Crystal record: GaAl4B3As8 (Cm)

This crystal was built from GaAl4B3P8 (Cm; itself made from AlP by substitution) by replacing P by As.

Method
r2SCAN: meta-GGA DFT (VASP), gave the structure
HSE06@PBE: hybrid DFT (GPAW), at the r2SCAN geometry
PBEsol: plane-wave DFT (VASP), relaxed for itself

Computing times, on virtual CPUs of a shared Intel Xeon server
Method | k-points | One run
r2SCAN (VASP) | 4×4×5 | not given
PBEsol (VASP) | 4×4×5 | not given
r2SCAN+D4 (VASP) | 4×4×5 | not given
HSE06@PBE (GPAW) | 3×3×3 | 2.6 min on 4 CPUs
One run is the wall time to compute the 16-atom cell from scratch, at fixed geometry with those k-points, plus any analysis of its bands, orbitals and charges, which differs between methods.

Structure
The crystal is monoclinic (Cm). Its primitive cell in POSCAR format:
GaAl4B3As8
1.0
6.6127 -3.7914 0.0298
6.6127 3.7914 0.0298
-2.1761 0 6.1624
B Al As Ga
3 4 8 1
Direct
0.7604 0.2439 0.4977
0.0023 0.0023 0.0052
0.2439 0.7604 0.4977
0.4998 0.0026 0.0013
0.752 0.752 0.5108
0.5004 0.5004 0.9981
0.0026 0.4998 0.0013
0.42 0.9217 0.6152
0.6892 0.6892 0.13
0.4448 0.4448 0.5935
0.9217 0.42 0.6152
0.7201 0.1751 0.1429
0.1702 0.1702 0.1112
0.9498 0.9498 0.6439
0.1751 0.7201 0.1429
0.2475 0.2475 0.4933

Properties
Property | Method and value
Band gap (eV) | r2SCAN gives 0.78, HSE06@PBE gives 1.22, PBEsol gives 0.44
Formation energy (eV/atom) | r2SCAN gives −0.209, PBEsol gives −0.073
Volume per atom (Å³) | r2SCAN gives 19.34, PBEsol gives 19.24
Harmonic-mean electron mass (m_e) | r2SCAN gives 0.160, PBEsol gives 0.145

In r2SCAN the gap is direct; the valence edge is mainly As p; the conduction edge is mainly B s and As s.

Stability
At 0 K, the machine-learned potential SevenNet-0 finds no imaginary vibration in a supercell of 32 atoms.